Computed properties of Ba7SrPb2Te10 (Amm2)

Ba7SrPb2Te10 was modelled from Sr4PbS5 (I4/mmm) by replacing S by Te, then replacing 87.5% of the Sr by Ba in an ordered pattern.

HSE06: hybrid DFT (VASP), gave the structure
r2SCAN: meta-GGA DFT (VASP), relaxed for itself
PET-MAD-S 1.6: machine-learned potential, relaxed for itself

Computing times, on virtual CPUs of a shared Intel Xeon server
Method | k-points | One run
HSE06 (VASP) | 2×2×2 | not given
r2SCAN (VASP) | 3×3×3 | not given
TASK (GPAW) | 3×3×3 | 10 min on 8 CPUs
HSE12s (VASP) | 2×2×2 | not given
PET-MAD-S 1.6 | n/a | under 1 s on 1 CPU
One run is the wall time to compute the 20-atom cell from scratch, at fixed geometry with those k-points, plus any analysis of its bands, orbitals and charges, which differs between methods. Semilocal runs correct the energies, forces and stresses of HSE06 (VASP) for a coarse k-mesh, and a single run's time leaves them out.

A machine-learned potential finds that this structure, once disturbed, distorts and gains at least 6 meV per atom. Spin-orbit coupling is left out of the properties listed below, though the crystal holds Pb and Te. The HSE06 k-mesh is coarse, which can put its gap about 0.1 eV off.

The crystal is orthorhombic (Amm2). Its primitive cell in POSCAR format:
Ba7SrPb2Te10
1.0
4.8916 4.8916 0
4.8914 -4.8914 0
-2.4458 -2.4458 -17.2836
Te Sr Ba Pb
10 1 7 2
Direct
0.5003 0 0.0006
0.9997 0.5 0.9994
0.9002 0 0.8005
0.4042 0.5 0.8084
0.5969 0.5 0.1938
0.0954 0 0.1909
0.7023 0 0.4046
0.1994 0.5 0.3989
0.8003 0.5 0.6006
0.3003 0 0.6006
0.801 0 0.602
0.3013 0.5 0.6025
0.6997 0.5 0.3994
0.1996 0 0.3993
0.5986 0 0.1972
0.0976 0.5 0.1953
0.9014 0.5 0.8029
0.4018 0 0.8035
0.0003 0 0.0006
0.4996 0.5 0.9992

Property | HSE06 | r2SCAN | PET-MAD-S 1.6
Band gap (eV) | 1.96 | 1.67 | n/a
Formation energy (eV/atom) | −1.695 | −1.766 | −1.805
Volume per atom (Å³) | 41.35 | 41.69 | 41.34
Harmonic-mean electron mass (m_e) | n/a | 0.215 | n/a

In HSE06 the valence edge is mainly Te p; the conduction edge is mainly Pb p.

At 0 K, PET-MAD-S 1.6 finds it unstable, with imaginary vibration at the zone centre (down to 58i cm⁻¹).